Relaxed structures: HgPbZn2Te4

In HgPbZn2Te4, every Zn atom was replaced by Mg or Mn. Each began in the structure of HgPbZn2Te4, and the atoms and the lattice relaxed within its symmetry.

HgPbZn2Te4 (C2/m), unstable to distortion according to a learned potential, relaxed in SG4 (VASP):
{"group": "C2/m", "cell": {"a": 14.155, "b": 4.14, "c": 7.162, "beta": 99.57}, "sites": [["Hg", "2d", 0, 0.5, 0.5], ["Pb", "2a", 0, 0, 0], ["Te", "4i", 0.1385, 0, 0.39], ["Te", "4i", 0.1436, 0.5, 0.8721], ["Zn", "4i", 0.2401, 0.5, 0.2469]]}

HgPbMg2Te4 (C2/m), unstable to distortion according to a learned potential, relaxed in PBEsol (GPAW):
{"group": "C2/m", "cell": {"a": 14.338, "b": 4.293, "c": 7.389, "beta": 99.72}, "sites": [["Hg", "2d", 0, 0.5, 0.5], ["Mg", "4i", 0.2437, 0.5, 0.2489], ["Pb", "2a", 0, 0, 0], ["Te", "4i", 0.1317, 0, 0.3884], ["Te", "4i", 0.137, 0.5, 0.8696]]}

HgPbMg2Te4 (C2/m), unstable to distortion according to a learned potential, relaxed in SG4 (VASP):
{"group": "C2/m", "cell": {"a": 14.325, "b": 4.279, "c": 7.363, "beta": 99.68}, "sites": [["Hg", "2d", 0, 0.5, 0.5], ["Mg", "4i", 0.243, 0.5, 0.2484], ["Pb", "2a", 0, 0, 0], ["Te", "4i", 0.132, 0, 0.3892], ["Te", "4i", 0.1375, 0.5, 0.8687]]}

HgPbMn2Te4 (C2/m), spin-polarized, relaxed in PBEsol (GPAW):
{"group": "C2/m", "cell": {"a": 14.982, "b": 4.045, "c": 6.947, "beta": 98.67}, "sites": [["Hg", "2d", 0, 0.5, 0.5], ["Mn", "4i", 0.2486, 0.5, 0.2519], ["Pb", "2a", 0, 0, 0], ["Te", "4i", 0.1485, 0, 0.3835], ["Te", "4i", 0.1485, 0.5, 0.8838]]}

HgPbMn2Te4 (C2/m), held on the lattice of HgPbZn2Te4, spin-polarized, relaxed in r2SCAN (VASP):
{"group": "C2/m", "cell": {"a": 14.347, "b": 4.231, "c": 7.29, "beta": 99.72}, "sites": [["Hg", "2d", 0, 0.5, 0.5], ["Mn", "4i", 0.2463, 0.5, 0.2503], ["Pb", "2a", 0, 0, 0], ["Te", "4i", 0.14, 0, 0.3872], ["Te", "4i", 0.1437, 0.5, 0.8801]]}

HgPbMn2Te4 (C2/m), held on the lattice of HgPbZn2Te4, spin-polarized, relaxed in PBEsol (GPAW):
{"group": "C2/m", "cell": {"a": 14.144, "b": 4.155, "c": 7.186, "beta": 99.61}, "sites": [["Hg", "2d", 0, 0.5, 0.5], ["Mn", "4i", 0.2464, 0.5, 0.25], ["Pb", "2a", 0, 0, 0], ["Te", "4i", 0.1455, 0, 0.3857], ["Te", "4i", 0.1471, 0.5, 0.8801]]}
